Relaxed structures: TiS3

Sheets with different numbers of (010) layers were taken from layered TiS3, stacked as in the bulk. Each sheet stands free in vacuum, and its atoms and in-plane lattice relaxed.

TiS3 (Cmcm), relaxed in HSE06+D3 (VASP):
{"group": "Cmcm", "cell": {"a": 4.942, "b": 17.927, "c": 3.379}, "sites": [["S", "4c", 0, 0.2741, 0.25], ["S", "8g", 0.2039, 0.0932, 0.25], ["Ti", "4c", 0, 0.176, 0.75]]}

A sheet of TiS3 (Cmcm), 1 layer, relaxed in HSE06+D3 (VASP):
8
Lattice="4.9623 0 0 0 3.3794 0 0 0 18.7313" pbc="T T F"
S 1.007 0.845 6.549
S 3.955 0.845 6.549
Ti 0 2.535 8.038
S 2.481 2.535 8.935
S 0 0.845 9.797
Ti 2.481 0.845 10.694
S 1.474 2.535 12.182
S 3.488 2.535 12.182

A sheet of TiS3 (Cmcm), 1 layer, relaxed in rVV10 (our DFT code):
8
Lattice="5.0534 0 0 0 3.4398 0 0 0 18.7313" pbc="T T F"
S 1.032 0.86 6.496
S 4.022 0.86 6.496
Ti 0 2.58 8.014
S 2.527 2.58 8.928
S 0 0.86 9.803
Ti 2.527 0.86 10.717
S 1.495 2.58 12.235
S 3.559 2.58 12.235

A sheet of TiS3 (Cmcm), 1 layer, relaxed in r2SCAN+D3(BJ) (our DFT code):
8
Lattice="4.9941 0 0 0 3.3994 0 0 0 18.7313" pbc="T T F"
S 1.017 0.85 6.535
S 3.977 0.85 6.535
Ti 0 2.55 8.035
S 2.497 2.55 8.93
S 0 0.85 9.801
Ti 2.497 0.85 10.696
S 1.48 2.55 12.197
S 3.514 2.55 12.197

A sheet of TiS3 (Cmcm), 2 layers, relaxed in HSE06+D3 (VASP):
16
Lattice="4.9504 0 0 0 3.3786 0 0 0 27.6359" pbc="T T F"
S 1.007 0.845 6.487
S 3.944 0.845 6.487
Ti 0 2.534 7.976
S 2.475 2.534 8.874
S 0 0.845 9.736
Ti 2.475 0.845 10.634
S 1.468 2.534 12.119
S 3.483 2.534 12.119
S 1.468 0.845 15.517
S 3.483 0.845 15.517
Ti 2.475 2.534 17.002
S 0 2.534 17.9
S 2.475 0.845 18.762
Ti 0 0.845 19.66
S 1.007 2.534 21.149
S 3.944 2.534 21.149

A sheet of TiS3 (Cmcm), 2 layers, relaxed in rVV10 (our DFT code):
16
Lattice="5.0463 0 0 0 3.4418 0 0 0 27.6359" pbc="T T F"
S 1.032 0.86 6.493
S 4.015 0.86 6.493
Ti 0 2.581 8.011
S 2.523 2.581 8.924
S 0 0.86 9.801
Ti 2.523 0.86 10.712
S 1.49 2.581 12.228
S 3.556 2.581 12.228
S 1.49 0.86 15.408
S 3.556 0.86 15.408
Ti 2.523 2.581 16.924
S 0 2.581 17.835
S 2.523 0.86 18.712
Ti 0 0.86 19.625
S 1.032 2.581 21.143
S 4.015 2.581 21.143

A sheet of TiS3 (Cmcm), 2 layers, relaxed in r2SCAN+D3(BJ) (our DFT code):
16
Lattice="4.9838 0 0 0 3.3995 0 0 0 27.6359" pbc="T T F"
S 1.016 0.85 6.563
S 3.967 0.85 6.563
Ti 0 2.55 8.063
S 2.492 2.55 8.958
S 0 0.85 9.83
Ti 2.492 0.85 10.725
S 1.475 2.55 12.221
S 3.509 2.55 12.221
S 1.475 0.85 15.415
S 3.509 0.85 15.415
Ti 2.492 2.55 16.911
S 0 2.55 17.806
S 2.492 0.85 18.677
Ti 0 0.85 19.573
S 1.016 2.55 21.073
S 3.967 2.55 21.073

A sheet of TiS3 (Cmcm), 3 layers, relaxed in HSE06+D3 (VASP):
24
Lattice="4.9493 0 0 0 3.3786 0 0 0 36.5406" pbc="T T F"
S 1.007 0.845 6.42
S 3.942 0.845 6.42
Ti 0 2.534 7.909
S 2.475 2.534 8.807
S 0 0.845 9.669
Ti 2.475 0.845 10.567
S 1.467 2.534 12.052
S 3.482 2.534 12.052
S 1.467 0.845 15.457
S 3.482 0.845 15.457
Ti 2.475 2.534 16.942
S 0 2.534 17.838
S 2.475 0.845 18.702
Ti 0 0.845 19.598
S 1.007 2.534 21.083
S 3.942 2.534 21.083
S 1.007 0.845 24.488
S 3.942 0.845 24.488
Ti 0 2.534 25.973
S 2.475 2.534 26.871
S 0 0.845 27.733
Ti 2.475 0.845 28.632
S 1.468 2.534 30.121
S 3.482 2.534 30.121

A sheet of TiS3 (Cmcm), 3 layers, relaxed in rVV10 (our DFT code):
24
Lattice="5.0443 0 0 0 3.4428 0 0 0 36.5406" pbc="T T F"
S 1.032 0.861 6.491
S 4.013 0.861 6.491
Ti 0 2.582 8.008
S 2.522 2.582 8.922
S 0 0.861 9.799
Ti 2.522 0.861 10.711
S 1.489 2.582 12.227
S 3.555 2.582 12.227
S 1.489 0.861 15.405
S 3.555 0.861 15.405
Ti 2.522 2.582 16.92
S 0 2.582 17.83
S 2.522 0.861 18.71
Ti 0 0.861 19.62
S 1.033 2.582 21.136
S 4.011 2.582 21.136
S 1.033 0.861 24.314
S 4.011 0.861 24.314
Ti 0 2.582 25.83
S 2.522 2.582 26.742
S 0 0.861 27.619
Ti 2.522 0.861 28.532
S 1.49 2.582 30.05
S 3.554 2.582 30.05

A sheet of TiS3 (Cmcm), 3 layers, relaxed in r2SCAN+D3(BJ) (our DFT code):
24
Lattice="4.9801 0 0 0 3.3994 0 0 0 36.5406" pbc="T T F"
S 1.017 0.85 6.581
S 3.963 0.85 6.581
Ti 0 2.55 8.081
S 2.49 2.55 8.977
S 0 0.85 9.849
Ti 2.49 0.85 10.744
S 1.473 2.55 12.241
S 3.507 2.55 12.241
S 1.473 0.85 15.444
S 3.507 0.85 15.444
Ti 2.49 2.55 16.94
S 0 2.55 17.833
S 2.49 0.85 18.708
Ti 0 0.85 19.6
S 1.017 2.55 21.097
S 3.963 2.55 21.097
S 1.017 0.85 24.3
S 3.963 0.85 24.3
Ti 0 2.55 25.796
S 2.49 2.55 26.691
S 0 0.85 27.563
Ti 2.49 0.85 28.459
S 1.473 2.55 29.96
S 3.507 2.55 29.96
